Computed properties of Co3In2Te2 (R-3m)

Co3In2Te2 was built from Co3In2S2 (R-3m) by replacing S by Te.

How was it computed?
Our DFT code relaxed the cell in PBEsol, with our DFT code's soft PAW datasets, plane waves to 420 eV, Gaussian smearing of 0.1 eV. That geometry also served for r2SCAN (our DFT code) and PBE (VASP). A copy was also relaxed with the machine-learned potential PET-OMat-S.

Computing times, on virtual CPUs of a shared Intel Xeon (Granite Rapids) server
Method | k-points | One run
PBEsol (our DFT code) | 9×9×9 | 3.5 min on 2 CPUs
PBE (VASP) | 9×9×9 | not given
r2SCAN (our DFT code) | 9×9×9 | 2.2 min on 4 CPUs
PET-OMat-S | n/a | under 1 s on 1 CPU
One run is the wall time to compute the 7-atom cell from scratch, at fixed geometry with those k-points, plus any analysis of its bands, orbitals and charges, which differs between methods.

A machine-learned potential finds that this structure, once disturbed, distorts and gains at least 6 meV per atom. The density of states is a broadened average over interpolated bands, and can be 20% or more from the value at the Fermi level itself. Bulk Co3In2Te2 was computed with parallel spins. At its relaxed geometry under PBEsol, one antiparallel start ends within 15 meV per magnetic atom, so the true order is left open.

Where are the atoms?
The crystal is trigonal (R-3m). Its primitive cell in fractional coordinates:
a, b, c = 5.939, 5.939, 5.939 Å; α, β, γ = 53.98°, 53.98°, 53.98°
Te 0.7111 0.7111 0.7111
Te 0.2889 0.2889 0.2889
Co 0 0 0.5
Co 0.5 0 0
Co 0 0.5 0
In 0.5 0.5 0.5
In 0 0 0

What does the calculation predict?
Property | Method and value
Formation energy (eV/atom) | PBEsol gives 0.027, PET-OMat-S gives 0.026
Spin moment per atom (μB) | PBEsol gives 0.29, r2SCAN gives 0.54, PBE gives 0.31
Volume per atom (Å³) | PBEsol gives 18.19, PET-OMat-S gives 19.18
Bulk modulus (GPa) | PET-OMat-S gives 71
Density of states at E_F (states/eV per atom) | PBEsol gives 0.95, r2SCAN gives 0.42, PBE gives 0.87

It has no band gap in PBEsol, and the states at the Fermi level are mainly Co d.

What is known of its stability?
At 0 K, PET-OMat-S finds it unstable, with imaginary vibration at the zone centre (down to 26i cm⁻¹). In PBEsol it is unstable against its elements.